Relaxed structures: IrAg2Zn8

In IrAg2Zn8, one Ag atom in 8 was replaced by Pt or Au. All runs used one cell of 44 atoms, in which the atoms and the lattice relaxed.

IrAg2Zn8 (Immm), relaxed in r2SCAN:
{"group": "Immm", "cell": {"a": 4.215, "b": 6.79, "c": 11.429}, "sites": [["Ag", "4i", 0, 0, 0.295], ["Ir", "2a", 0, 0, 0], ["Zn", "4h", 0, 0.2108, 0.5], ["Zn", "4j", 0, 0.5, 0.3517], ["Zn", "8l", 0, 0.2951, 0.139]]}

IrAg2Zn8 (Immm), relaxed in PBEsol:
{"group": "Immm", "cell": {"a": 4.203, "b": 6.766, "c": 11.299}, "sites": [["Ag", "4i", 0, 0, 0.292], ["Ir", "2a", 0, 0, 0], ["Zn", "4h", 0, 0.2071, 0.5], ["Zn", "4j", 0, 0.5, 0.3528], ["Zn", "8l", 0, 0.2983, 0.1384]]}

Pt substituting for Ag in IrAg2Zn8 (Immm), 1 in 8, relaxed in r2SCAN:
{"group": "Fmm2", "cell": {"a": 8.394, "b": 13.549, "c": 22.928}, "sites": [["Ag", "4a", 0, 0, 0.1042], ["Ag", "4a", 0, 0, 0.3976], ["Ag", "4a", 0, 0, 0.8982], ["Ag", "8b", 0.25, 0.25, 0.1476], ["Ag", "8b", 0.25, 0.25, 0.3524], ["Ir", "4a", 0, 0, 0.2485], ["Ir", "4a", 0, 0, 0.7514], ["Ir", "8b", 0.25, 0.25, 0.0006], ["Pt", "4a", 0, 0, 0.5997], ["Zn", "8c", 0, 0.1035, 0.0005], ["Zn", "8c", 0, 0.1043, 0.5011], ["Zn", "8c", 0, 0.1421, 0.6767], ["Zn", "8c", 0, 0.1471, 0.3187], ["Zn", "8c", 0, 0.1471, 0.8207], ["Zn", "8c", 0, 0.1496, 0.1815], ["Zn", "8c", 0, 0.2468, 0.0741], ["Zn", "8c", 0, 0.2489, 0.4266], ["Zn", "8d", 0.2443, 0, 0.675], ["Zn", "8d", 0.2488, 0, 0.3243], ["Zn", "16e", 0.2465, 0.102, 0.5698], ["Zn", "16e", 0.2466, 0.1445, 0.7499], ["Zn", "16e", 0.2495, 0.1032, 0.4305]]}

Pt substituting for Ag in IrAg2Zn8 (Immm), 1 in 8, relaxed in PBEsol:
{"group": "Fmm2", "cell": {"a": 8.376, "b": 13.503, "c": 22.668}, "sites": [["Ag", "4a", 0, 0, 0.1055], ["Ag", "4a", 0, 0, 0.3962], ["Ag", "4a", 0, 0, 0.8967], ["Ag", "8b", 0.25, 0.25, 0.1462], ["Ag", "8b", 0.25, 0.25, 0.3539], ["Ir", "4a", 0, 0, 0.2483], ["Ir", "4a", 0, 0, 0.7513], ["Ir", "8b", 0.25, 0.25, 0.0005], ["Pt", "4a", 0, 0, 0.6013], ["Zn", "8c", 0, 0.1021, 0.0005], ["Zn", "8c", 0, 0.1023, 0.501], ["Zn", "8c", 0, 0.1441, 0.6773], ["Zn", "8c", 0, 0.1486, 0.3184], ["Zn", "8c", 0, 0.1489, 0.8203], ["Zn", "8c", 0, 0.1513, 0.1818], ["Zn", "8c", 0, 0.2478, 0.0736], ["Zn", "8c", 0, 0.2487, 0.427], ["Zn", "8d", 0.2446, 0, 0.6756], ["Zn", "8d", 0.2487, 0, 0.3237], ["Zn", "16e", 0.2466, 0.1465, 0.7499], ["Zn", "16e", 0.2471, 0.1006, 0.5695], ["Zn", "16e", 0.2496, 0.1015, 0.4309]]}

Au substituting for Ag in IrAg2Zn8 (Immm), 1 in 8, relaxed in r2SCAN:
{"group": "Fmm2", "cell": {"a": 8.373, "b": 13.716, "c": 22.866}, "sites": [["Ag", "4a", 0, 0, 0.1027], ["Ag", "4a", 0, 0, 0.4001], ["Ag", "4a", 0, 0, 0.8982], ["Ag", "8b", 0.25, 0.25, 0.1496], ["Ag", "8b", 0.25, 0.25, 0.351], ["Au", "4a", 0, 0, 0.5966], ["Ir", "4a", 0, 0, 0.2491], ["Ir", "4a", 0, 0, 0.7522], ["Ir", "8b", 0.25, 0.25, 0.5], ["Zn", "8c", 0, 0.1033, 0.0001], ["Zn", "8c", 0, 0.1136, 0.4996], ["Zn", "8c", 0, 0.1422, 0.678], ["Zn", "8c", 0, 0.145, 0.3204], ["Zn", "8c", 0, 0.1465, 0.8207], ["Zn", "8c", 0, 0.1468, 0.1803], ["Zn", "8c", 0, 0.2443, 0.075], ["Zn", "8c", 0, 0.2454, 0.925], ["Zn", "8d", 0.2459, 0, 0.6752], ["Zn", "8d", 0.2474, 0, 0.325], ["Zn", "16e", 0.2485, 0.1423, 0.7501], ["Zn", "16e", 0.2493, 0.1043, 0.4297], ["Zn", "16e", 0.25, 0.1052, 0.5707]]}

Au substituting for Ag in IrAg2Zn8 (Immm), 1 in 8, relaxed in PBEsol:
{"group": "Fmm2", "cell": {"a": 8.382, "b": 13.599, "c": 22.591}, "sites": [["Ag", "4a", 0, 0, 0.1049], ["Ag", "4a", 0, 0, 0.3975], ["Ag", "4a", 0, 0, 0.8959], ["Ag", "8b", 0.25, 0.25, 0.147], ["Ag", "8b", 0.25, 0.25, 0.3535], ["Au", "4a", 0, 0, 0.5999], ["Ir", "4a", 0, 0, 0.2489], ["Ir", "4a", 0, 0, 0.752], ["Ir", "8b", 0.25, 0.25, 0.4999], ["Zn", "8c", 0, 0.1013, 0], ["Zn", "8c", 0, 0.1087, 0.4996], ["Zn", "8c", 0, 0.1456, 0.6791], ["Zn", "8c", 0, 0.1476, 0.3196], ["Zn", "8c", 0, 0.1493, 0.8198], ["Zn", "8c", 0, 0.1499, 0.1811], ["Zn", "8c", 0, 0.2459, 0.0739], ["Zn", "8c", 0, 0.2467, 0.926], ["Zn", "8d", 0.2464, 0, 0.6763], ["Zn", "8d", 0.2477, 0, 0.324], ["Zn", "16e", 0.2486, 0.1457, 0.7501], ["Zn", "16e", 0.2494, 0.1023, 0.0697], ["Zn", "16e", 0.2497, 0.1015, 0.4305]]}
